Relaxed structures: TiTaAlC

The crystal structure of TiTaAlC was changed from P63mc to P-6m2 or P-3m1. The composition was held, and the atoms and the lattice relaxed within each structure's symmetry.

TiTaAlC (P63mc), relaxed in r2SCAN (our DFT code):
{"group": "P6_3mc", "cell": {"a": 3.057, "c": 13.854}, "sites": [["Al", "2b", "1/3", "2/3", 0.6619], ["C", "2a", 0, 0, 0.4168], ["Ta", "2b", "1/3", "2/3", 0.3249], ["Ti", "2b", "1/3", "2/3", 0.9996]]}

TiTaAlC (P63mc), relaxed in BEEF-vdW (VASP):
{"group": "P6_3mc", "cell": {"a": 3.069, "c": 13.875}, "sites": [["Al", "2b", "1/3", "2/3", 0.6614], ["C", "2a", 0, 0, 0.417], ["Ta", "2b", "1/3", "2/3", 0.3249], ["Ti", "2b", "1/3", "2/3", 0.9999]]}

TiTaAlC (P63mc), relaxed in r2SCAN+SOC (our DFT code):
{"group": "P6_3mc", "cell": {"a": 3.056, "c": 13.85}, "sites": [["Al", "2b", "1/3", "2/3", 0.6619], ["C", "2a", 0, 0, 0.4168], ["Ta", "2b", "1/3", "2/3", 0.3249], ["Ti", "2b", "1/3", "2/3", 0.9996]]}

TiTaAlC (P-3m1), relaxed in BEEF-vdW (VASP):
{"group": "P-3m1", "cell": {"a": 3.077, "c": 13.858}, "sites": [["Al", "2d", "1/3", "2/3", 0.7545], ["C", "1a", 0, 0, 0], ["C", "1b", 0, 0, 0.5], ["Ta", "2d", "1/3", "2/3", 0.4087], ["Ti", "2d", "1/3", "2/3", 0.0829]]}

TiTaAlC (P-3m1), relaxed in r2SCAN+SOC (our DFT code):
{"group": "P-3m1", "cell": {"a": 3.063, "c": 13.836}, "sites": [["Al", "2d", "1/3", "2/3", 0.7538], ["C", "1a", 0, 0, 0], ["C", "1b", 0, 0, 0.5], ["Ta", "2d", "1/3", "2/3", 0.4088], ["Ti", "2d", "1/3", "2/3", 0.0828]]}
